Relaxed structures: Sr2Pt4NiSi3

In Sr2Pt4NiSi3, one Si atom in 12 (5-fold site) was replaced by Ga or Sn. All runs used one cell of 40 atoms, in which the atoms and the lattice relaxed.

Sr2Pt4NiSi3 (P-4m2), relaxed in r2SCAN:
{"group": "P-4m2", "cell": {"a": 4.276, "c": 9.919}, "sites": [["Ni", "1a", 0, 0, 0], ["Pt", "1c", 0.5, 0.5, 0.5], ["Pt", "1d", 0, 0, 0.5], ["Pt", "2g", 0, 0.5, 0.87], ["Si", "1b", 0.5, 0.5, 0], ["Si", "2g", 0, 0.5, 0.6266], ["Sr", "2g", 0, 0.5, 0.2421]]}

Sr2Pt4NiSi3 (P-4m2), relaxed in PBEsol:
{"group": "P-4m2", "cell": {"a": 4.236, "c": 9.916}, "sites": [["Ni", "1a", 0, 0, 0], ["Pt", "1c", 0.5, 0.5, 0.5], ["Pt", "1d", 0, 0, 0.5], ["Pt", "2g", 0, 0.5, 0.8694], ["Si", "1b", 0.5, 0.5, 0], ["Si", "2g", 0, 0.5, 0.6279], ["Sr", "2g", 0, 0.5, 0.2417]]}

Sr2Pt4NiSi3 (P-4m2), relaxed in HSE06:
{"group": "P-4m2", "cell": {"a": 4.281, "c": 9.869}, "sites": [["Ni", "1a", 0, 0, 0], ["Pt", "1c", 0.5, 0.5, 0.5], ["Pt", "1d", 0, 0, 0.5], ["Pt", "2g", 0, 0.5, 0.8691], ["Si", "1b", 0.5, 0.5, 0], ["Si", "2g", 0, 0.5, 0.6256], ["Sr", "2g", 0, 0.5, 0.2407]]}

Sr2Pt4NiSi3 (P-4m2), relaxed in HSEsol:
{"group": "P-4m2", "cell": {"a": 4.237, "c": 9.826}, "sites": [["Ni", "1a", 0, 0, 0], ["Pt", "1c", 0.5, 0.5, 0.5], ["Pt", "1d", 0, 0, 0.5], ["Pt", "2g", 0, 0.5, 0.8694], ["Si", "1b", 0.5, 0.5, 0], ["Si", "2g", 0, 0.5, 0.6267], ["Sr", "2g", 0, 0.5, 0.2406]]}

Ga substituting for Si (5-fold site) in Sr2Pt4NiSi3 (P-4m2), 1 in 12, relaxed in r2SCAN:
40
Lattice="0 8.5845 0 -8.5832 0 0 4.2916 4.2923 9.907" pbc="T T T"
Ni -4.292 0.061 0.018
Ni -4.292 4.231 0.018
Ni 0 4.313 0.002
Si -6.471 6.438 0.013
Si -2.113 6.438 0.013
Ni 0 8.564 0.002
Pt -6.441 4.289 1.287
Pt -2.142 4.289 1.287
Pt -6.441 8.588 1.287
Pt -2.142 8.588 1.287
Sr -4.292 2.146 2.392
Sr 0 2.146 2.406
Sr -4.292 6.438 2.389
Sr 0 6.438 2.397
Si -6.445 4.283 3.705
Si -2.139 4.283 3.705
Si -6.445 8.594 3.705
Si -2.139 8.594 3.705
Pt -6.32 2.146 4.896
Pt -2.263 2.146 4.896
Pt 0 4.41 4.882
Pt 0 8.467 4.882
Pt -4.292 4.341 4.964
Pt -6.39 6.438 4.973
Pt -2.193 6.438 4.973
Pt -4.292 8.535 4.964
Si 0 6.438 6.201
Si -4.292 10.731 6.209
Ga 0 10.731 6.177
Si -4.292 6.438 6.254
Sr -2.13 4.28 7.507
Sr 2.13 4.28 7.507
Sr -2.13 8.597 7.507
Sr 2.13 8.597 7.507
Pt 0 6.438 8.588
Pt -4.292 10.731 8.602
Pt -4.292 6.438 8.653
Pt 0 10.731 8.761
Si -2.136 6.438 9.903
Si 2.136 6.438 9.903

Ga substituting for Si (5-fold site) in Sr2Pt4NiSi3 (P-4m2), 1 in 12, relaxed in PBEsol:
40
Lattice="0 8.4806 0 -8.4772 0 0 4.2386 4.2403 9.9493" pbc="T T T"
Ni -4.239 0.099 0.017
Ni -4.239 4.141 0.017
Ni 0 4.285 0
Si -6.415 6.36 0.018
Si -2.063 6.36 0.018
Ni 0 8.435 0
Pt -6.363 4.236 1.301
Pt -2.114 4.236 1.301
Pt -6.363 8.485 1.301
Pt -2.114 8.485 1.301
Sr -4.239 2.12 2.417
Sr 0 2.12 2.39
Sr -4.239 6.36 2.381
Sr 0 6.36 2.425
Si -6.359 4.237 3.698
Si -2.118 4.237 3.698
Si -6.359 8.483 3.698
Si -2.118 8.483 3.698
Pt -6.295 2.12 4.924
Pt -2.182 2.12 4.924
Pt 0 4.302 4.912
Pt 0 8.419 4.912
Pt -4.239 4.277 4.98
Pt -6.321 6.36 4.984
Pt -2.156 6.36 4.984
Pt -4.239 8.444 4.98
Si 0 6.36 6.207
Si -4.239 10.601 6.218
Si -4.239 6.36 6.3
Ga 0 10.601 6.294
Sr -2.111 4.232 7.547
Sr 2.111 4.232 7.547
Sr -2.111 8.489 7.547
Sr 2.111 8.489 7.547
Pt 0 6.36 8.574
Pt -4.239 10.601 8.597
Pt -4.239 6.36 8.701
Pt 0 10.601 8.841
Si -2.087 6.36 9.944
Si 2.087 6.36 9.944

Ga substituting for Si (5-fold site) in Sr2Pt4NiSi3 (P-4m2), 1 in 12, relaxed in HSE06:
40
Lattice="0 8.6797 0 -8.6791 0 0 4.3395 4.3399 9.7202" pbc="T T T"
Ni 0 0.039 0.016
Si -6.548 2.17 0.003
Si -2.131 2.17 0.003
Ni 0 4.3 0.016
Ni -4.34 4.394 0.018
Ni -4.34 8.625 0.018
Pt -6.506 4.346 1.274
Pt -2.173 4.346 1.274
Pt -6.506 8.674 1.274
Pt -2.173 8.674 1.274
Sr -4.34 2.17 2.266
Sr 0 6.51 2.263
Sr 0 2.17 2.391
Sr -4.34 6.51 2.376
Si -6.546 4.294 3.698
Si -2.133 4.294 3.698
Si -6.546 8.725 3.698
Si -2.133 8.725 3.698
Pt -6.189 2.17 4.75
Pt -2.49 2.17 4.75
Pt 0 4.662 4.742
Pt 0 8.358 4.742
Pt -4.34 4.435 4.901
Pt -6.431 6.51 4.894
Pt -2.248 6.51 4.894
Pt -4.34 8.585 4.901
Ga 0 10.85 5.809
Si -4.34 6.51 6.119
Si 0 6.51 6.189
Si -4.34 10.85 6.191
Sr -2.134 4.318 7.362
Sr 2.134 4.318 7.362
Sr -2.134 8.702 7.362
Sr 2.134 8.702 7.362
Pt 0 10.85 8.417
Pt -4.34 6.51 8.459
Pt 0 6.51 8.537
Pt -4.34 10.85 8.532
Si -2.14 10.85 9.716
Si 2.14 10.85 9.716

Ga substituting for Si (5-fold site) in Sr2Pt4NiSi3 (P-4m2), 1 in 12, relaxed in HSEsol:
40
Lattice="0 8.5893 0 -8.5912 0 0 4.2956 4.2947 9.6735" pbc="T T T"
Ni 0 0.04 0.019
Si -6.483 2.147 0.009
Si -2.109 2.147 0.009
Ni 0 4.255 0.019
Ni -4.296 4.372 0.011
Ni -4.296 8.512 0.011
Pt -6.438 4.303 1.263
Pt -2.153 4.303 1.263
Pt -6.438 8.581 1.263
Pt -2.153 8.581 1.263
Sr -4.296 2.147 2.256
Sr 0 6.442 2.253
Sr 0 2.147 2.382
Sr -4.296 6.442 2.371
Si -6.479 4.252 3.669
Si -2.112 4.252 3.669
Si -6.479 8.632 3.669
Si -2.112 8.632 3.669
Pt -6.129 2.147 4.728
Pt -2.463 2.147 4.728
Pt 0 4.613 4.723
Pt 0 8.271 4.723
Pt -4.296 4.385 4.881
Pt -6.368 6.442 4.875
Pt -2.223 6.442 4.875
Pt -4.296 8.499 4.881
Ga 0 10.737 5.766
Si -4.296 6.442 6.102
Si 0 6.442 6.179
Si -4.296 10.737 6.173
Sr -2.113 4.275 7.327
Sr 2.113 4.275 7.327
Sr -2.113 8.609 7.327
Sr 2.113 8.609 7.327
Pt 0 10.737 8.336
Pt -4.296 6.442 8.425
Pt 0 6.442 8.516
Pt -4.296 10.737 8.501
Si -2.106 10.737 9.669
Si 2.106 10.737 9.669

Sn substituting for Si (5-fold site) in Sr2Pt4NiSi3 (P-4m2), 1 in 12, relaxed in r2SCAN:
40
Lattice="0 8.6823 0 -8.6798 0 0 4.3399 4.3411 9.8363" pbc="T T T"
Ni 0 0.032 0.012
Si -6.544 2.171 0.008
Si -2.135 2.171 0.008
Ni -4.34 4.333 0.029
Ni 0 4.309 0.012
Si -6.498 6.512 0.017
Si -2.182 6.512 0.017
Ni -4.34 8.691 0.029
Pt -6.512 4.34 1.271
Pt -2.168 4.34 1.271
Pt -6.512 8.683 1.271
Pt -2.168 8.683 1.271
Sr -4.34 2.171 2.292
Sr 0 6.512 2.293
Sr 0 2.171 2.419
Sr -4.34 6.512 2.405
Si -6.54 4.306 3.716
Si -2.14 4.306 3.716
Si -6.54 8.717 3.716
Si -2.14 8.717 3.716
Pt -6.158 2.171 4.785
Pt -2.522 2.171 4.785
Pt 0 4.687 4.783
Pt 0 8.336 4.783
Pt -4.34 4.436 4.946
Pt -6.427 6.512 4.949
Pt -2.253 6.512 4.949
Pt -4.34 8.587 4.946
Sn 0 10.853 5.914
Si -4.34 6.512 6.196
Si 0 6.512 6.27
Si -4.34 10.853 6.279
Sr -2.159 4.334 7.45
Sr 2.159 4.334 7.45
Sr -2.159 8.689 7.45
Sr 2.159 8.689 7.45
Pt -4.34 6.512 8.569
Pt 0 6.512 8.627
Pt -4.34 10.853 8.639
Pt 0 10.853 8.669

Sn substituting for Si (5-fold site) in Sr2Pt4NiSi3 (P-4m2), 1 in 12, relaxed in PBEsol:
40
Lattice="0 8.6122 0 -8.6082 0 0 4.3041 4.3061 9.8114" pbc="T T T"
Ni 0 0.032 0.015
Si -6.49 2.153 0.013
Si -2.118 2.153 0.013
Ni -4.304 4.309 0.026
Ni 0 4.274 0.015
Si -6.438 6.459 0.016
Si -2.17 6.459 0.016
Ni -4.304 8.609 0.026
Pt -6.456 4.307 1.271
Pt -2.152 4.307 1.271
Pt -6.456 8.611 1.271
Pt -2.152 8.611 1.271
Sr -4.304 2.153 2.284
Sr 0 6.459 2.285
Sr 0 2.153 2.417
Sr -4.304 6.459 2.398
Si -6.484 4.277 3.693
Si -2.125 4.277 3.693
Si -6.484 8.641 3.693
Si -2.125 8.641 3.693
Pt -6.116 2.153 4.771
Pt -2.492 2.153 4.771
Pt 0 4.643 4.771
Pt 0 8.275 4.771
Pt -4.304 4.392 4.934
Pt -6.377 6.459 4.937
Pt -2.231 6.459 4.937
Pt -4.304 8.526 4.934
Sn 0 10.765 5.907
Si -4.304 6.459 6.189
Si 0 6.459 6.266
Si -4.304 10.765 6.27
Sr -2.144 4.302 7.435
Sr 2.144 4.302 7.435
Sr -2.144 8.616 7.435
Sr 2.144 8.616 7.435
Pt -4.304 6.459 8.549
Pt 0 6.459 8.614
Pt -4.304 10.765 8.622
Pt 0 10.765 8.622

Sn substituting for Si (5-fold site) in Sr2Pt4NiSi3 (P-4m2), 1 in 12, relaxed in HSE06:
40
Lattice="0 8.6966 0 -8.6964 0 0 4.3482 4.3483 9.7711" pbc="T T T"
Ni 0 0.047 0.017
Si -6.565 2.174 0.002
Si -2.131 2.174 0.002
Ni 0 4.301 0.017
Ni -4.348 4.364 0.032
Si -6.499 6.522 0.011
Si -2.197 6.522 0.011
Ni -4.348 8.681 0.032
Pt -6.523 4.348 1.28
Pt -2.173 4.348 1.28
Pt -6.523 8.697 1.28
Pt -2.173 8.697 1.28
Sr -4.348 2.174 2.246
Sr 0 6.522 2.245
Sr 0 2.174 2.378
Sr -4.348 6.522 2.382
Si -6.559 4.302 3.716
Si -2.137 4.302 3.716
Si -6.559 8.743 3.716
Si -2.137 8.743 3.716
Pt 0 4.733 4.741
Pt 0 8.312 4.741
Pt -6.132 2.174 4.75
Pt -2.565 2.174 4.75
Pt -4.348 4.456 4.911
Pt -6.433 6.522 4.915
Pt -2.263 6.522 4.915
Pt -4.348 8.589 4.911
Sn 0 10.871 5.81
Si -4.348 6.522 6.145
Si 0 6.522 6.246
Si -4.348 10.871 6.261
Sr -2.156 4.336 7.412
Sr 2.156 4.336 7.412
Sr -2.156 8.709 7.412
Sr 2.156 8.709 7.412
Pt -4.348 6.522 8.492
Pt 0 6.522 8.581
Pt -4.348 10.871 8.594
Pt 0 10.871 8.564

Sn substituting for Si (5-fold site) in Sr2Pt4NiSi3 (P-4m2), 1 in 12, relaxed in HSEsol:
40
Lattice="0 8.6145 0 -8.6164 0 0 4.3082 4.3072 9.7115" pbc="T T T"
Ni 0 0.048 0.02
Si -6.506 2.154 0.006
Si -2.11 2.154 0.006
Ni -4.308 4.337 0.028
Ni 0 4.259 0.02
Si -6.431 6.461 0.012
Si -2.185 6.461 0.012
Ni -4.308 8.585 0.028
Pt -6.461 4.309 1.268
Pt -2.155 4.309 1.268
Pt -6.461 8.613 1.268
Pt -2.155 8.613 1.268
Sr -4.308 2.154 2.231
Sr 0 6.461 2.231
Sr 0 2.154 2.368
Sr -4.308 6.461 2.372
Si -6.498 4.264 3.685
Si -2.118 4.264 3.685
Si -6.498 8.658 3.685
Si -2.118 8.658 3.685
Pt -6.073 2.154 4.72
Pt -2.543 2.154 4.72
Pt 0 4.691 4.713
Pt 0 8.231 4.713
Pt -4.308 4.41 4.884
Pt -6.375 6.461 4.888
Pt -2.242 6.461 4.888
Pt -4.308 8.511 4.884
Sn 0 10.768 5.764
Si -4.308 6.461 6.118
Si 0 6.461 6.222
Si -4.308 10.768 6.233
Sr -2.135 4.295 7.366
Sr 2.135 4.295 7.366
Sr -2.135 8.627 7.366
Sr 2.135 8.627 7.366
Pt -4.308 6.461 8.449
Pt 0 6.461 8.544
Pt 0 10.768 8.486
Pt -4.308 10.768 8.552
